Orthorhombic TiRuCoAl from first principles

TiRuCoAl was built from TaRuCoCu (Pmmm) by replacing Cu by Al, then replacing Ta by Ti.

Structure relaxed by PBEsol in the program VASP. Relaxed separately: the machine-learned potential PET-OMat-S, the hybrid HSE06 (our DFT code) and LDA (our DFT code).

Computing times, on virtual CPUs of a shared AMD EPYC server
Method | k-points | One run
PBEsol (VASP) | 11×8×8 | not given
LDA (our DFT code) | 11×8×8 | 12 s on 1 CPU
r2SCAN (our DFT code) | 11×8×8 | 16 s on 1 CPU
HSE06 (our DFT code) | 9×7×7 | 30 s on 2 CPUs
HSEsol (our DFT code) | 9×7×7 | 30 s on 2 CPUs
RPA@PBEsol (VASP) | n/a | not given
PET-OMat-S | n/a | under 1 s on 1 CPU
PBEsol+DMFT (w2dynamics) | 16×12×12 | not given
One run is the wall time to compute the 4-atom cell from scratch, at fixed geometry with those k-points, plus any analysis of its bands, orbitals and charges, which differs between methods. The RPA's time for a cell covers about twenty starts of its program, on the primitive cell and several k-meshes, which count as one run. DMFT's k-points and times are for primitive cells, which can have fewer atoms, and one run covers its bands and all the iterations of its loop.

The properties listed below are for a state with no moment on Co. The Fermi velocity is from interpolated bands, which at times puts it 10 to 20% too low. The density of states is a broadened average over interpolated bands, and can be 20% or more from the value at the Fermi level itself.

The crystal is orthorhombic (Pmmm). Its primitive cell in extended XYZ format, in Å:
4
Lattice="3.0299 0 0 0 4.1093 0 0 0 4.1132" pbc="T T T"
Co 1.515 0 2.057
Al 0 2.055 2.057
Ru 1.515 2.055 0
Ti 0 0 0

Formation energy (eV/atom): PBEsol gives −0.695, PET-OMat-S gives −0.681, HSE06 gives −0.742, LDA gives −0.725
Volume per atom (Å³): PBEsol gives 12.80, PET-OMat-S gives 13.23, HSE06 gives 12.84, LDA gives 12.48
Bulk modulus (GPa): PBEsol gives 215, PET-OMat-S gives 191, HSE06 gives 222, LDA gives 229
Density of states at E_F (states/eV per atom): PBEsol gives 0.17, LDA gives 0.16
Shear modulus (GPa): PBEsol gives 120, PET-OMat-S gives 105, HSE06 gives 149, LDA gives 122
Debye temperature from elasticity (K): PBEsol gives 561, PET-OMat-S gives 529, HSE06 gives 623, LDA gives 565
Highest phonon at Γ (cm⁻¹): PBEsol gives 400, PET-OMat-S gives 375, HSE06 gives 399, LDA gives 407
Mean Fermi velocity (10⁵ m/s): PBEsol gives 3.1, LDA gives 3.3

It has no band gap in PBEsol. Dynamical mean-field theory (PBEsol+DMFT in w2dynamics; U = 7.3 eV and J = 0.88 eV on Co d; U = 4.7 eV and J = 0.62 eV on Ru d; U = 3.7 eV and J = 0.57 eV on Ti d) describes the paramagnet at 600 K. Such results depend on U and J. The paramagnet is a Fermi liquid. It has a mass enhancement of 1.2 and no large unscreened d moment.

At 0 K, PBEsol finds no imaginary vibration at the zone centre. The RPA's numerical error is about 5 meV per atom in a crystal with a clear gap and 15 in one without (40 in a magnetic metal), or at times three times that, so it doesn't resolve smaller differences. Its formation energies count from magnetic elements whose own energies can be 0.1 to 0.2 eV per atom off. In RPA@PBEsol (VASP), at the PBEsol geometry and so with some strain energy, this crystal's formation energy from the elements is −0.629 eV/atom.